Computed properties of W2VSnTe8 (P3m1)

W2VSnTe8 was derived from W2VSnS8 (P3m1; itself made from SnS2 by substitution) by replacing S by Te.

How was it computed?
rev-vdW-DF2: plane-wave DFT (VASP), gave the structure
rMS-RPBEl: meta-GGA DFT (VASP), at the rev-vdW-DF2 geometry
r2SCAN+rVV10: meta-GGA DFT (VASP), relaxed for itself

Computing times, on virtual CPUs of a shared Intel Xeon server
Method | k-points | One run
rev-vdW-DF2 (VASP) | 9×9×1 | not given
rMS-RPBEl (VASP) | 9×9×1 | not given
r2SCAN+rVV10 (VASP) | 9×9×1 | not given
PBEsol+DMFT (w2dynamics) | 10×10×1 | 10 min on 8 CPUs
One run is the wall time to compute the 12-atom cell from scratch, at fixed geometry with those k-points, plus any analysis of its bands, orbitals and charges, which differs between methods. DMFT's k-points and times are for primitive cells, which can have fewer atoms, and one run covers its bands and all the iterations of its loop.

A machine-learned potential finds that this structure, once disturbed, distorts and gains at least 139 meV per atom. rMS-RPBEl is a regularised meta-GGA “made simple”, meant for molecules on metals. The density of states is a broadened average over interpolated bands, and can be 20% or more from the value at the Fermi level itself. The spins were started parallel, and another order may lie lower.

Where are the atoms?
data_W2VSnTe8
_symmetry_space_group_name_H-M 'P3m1'
_symmetry_Int_Tables_number 156
_cell_length_a 3.617
_cell_length_b 3.617
_cell_length_c 28.174
_cell_angle_alpha 90
_cell_angle_beta 90
_cell_angle_gamma 120
loop_
_atom_site_label
_atom_site_fract_x
_atom_site_fract_y
_atom_site_fract_z
Te1 0 0 0.3839
Te2 0.6667 0.3333 0.1379
Te3 0.3333 0.6667 0.981
Te4 0.3333 0.6667 0.2559
Te5 0 0 0.8667
Te6 0.6667 0.3333 0.6287
Te7 0.3333 0.6667 0.5008
Te8 0.3333 0.6667 0.7453
V1 0.6667 0.3333 0.806
Sn1 0 0 0.0593
W1 0.6667 0.3333 0.3199
W2 0 0 0.5647

What does the calculation predict?
Property | rev-vdW-DF2 | rMS-RPBEl | r2SCAN+rVV10
Formation energy (eV/atom) | 0.024 | n/a | n/a
Spin moment per atom (μB) | 0.06 | 0.11 | 0.11
Volume per atom (Å³) | 26.60 | n/a | n/a
Density of states within 0.4 eV of E_F (states/eV per atom) | 0.61 | 0.54 | 0.56

It has no band gap in rev-vdW-DF2, and the states at the Fermi level are mainly Te p, V d and W d. Dynamical mean-field theory (PBEsol+DMFT in w2dynamics; U = 4.9 eV and J = 0.64 eV on V d; a static U of 2 eV on Te p) describes the paramagnet at 600 K. Such results depend on U and J, and some true Mott insulators stay metals. The paramagnet is a metal whose quasiparticles are damped, so its mass enhancement is rough. It has a mass enhancement of 1.5 and unscreened d moments of up to 1.2 μB.

What is known of its stability?
In rev-vdW-DF2 it is unstable against its elements.